Trigonal AlIn5N3P3 from first principles

This crystal was derived from Ga2NP (P3m1; itself made from GaN by substitution) by replacing Ga by Al, then replacing 83.3% of the Al by In in an ordered pattern.

Structure relaxed by PBE in a DFT program.

Computing times, on virtual CPUs of a shared Intel Xeon (Granite Rapids) server
Method | k-points | One run
PBE | 5×6×6 | 2 min on 1 CPU
One run is the wall time to compute the 12-atom cell from scratch, at fixed geometry with those k-points, plus any analysis of its bands, orbitals and charges, which differs between methods.

The density of states is a broadened average over interpolated bands, and can be 20% or more from the value at the Fermi level itself. The formation energy's elemental references include orthorhombic P.

The crystal is trigonal (P31m). Its primitive cell in fractional coordinates:
a, b, c = 6.397, 6.553, 6.553 Å; α, β, γ = 120°, 90°, 90°
N 0.8822 0.6667 0.3696
N 0.8822 0.9638 0.9638
N 0.8822 0.3696 0.6667
P 0.3758 0.3333 0
P 0.3316 0.6667 0.6667
P 0.3758 0 0.3333
In 0.5402 0.6667 0.3487
In 0.5402 0.9846 0.9846
In 0.5402 0.3487 0.6667
In 0.9722 0.3333 0
In 0.9722 0 0.3333
Al 0.9552 0.6667 0.6667

Property | PBE
Formation energy (eV/atom) | 0.008
Volume per atom (Å³) | 19.83
Density of states within 0.4 eV of E_F (states/eV per atom) | 0.14

It has no band gap in PBE.

Its PBE energy of mixing from Al2NP and In2NP in the P3m1 structure is +25 meV/atom.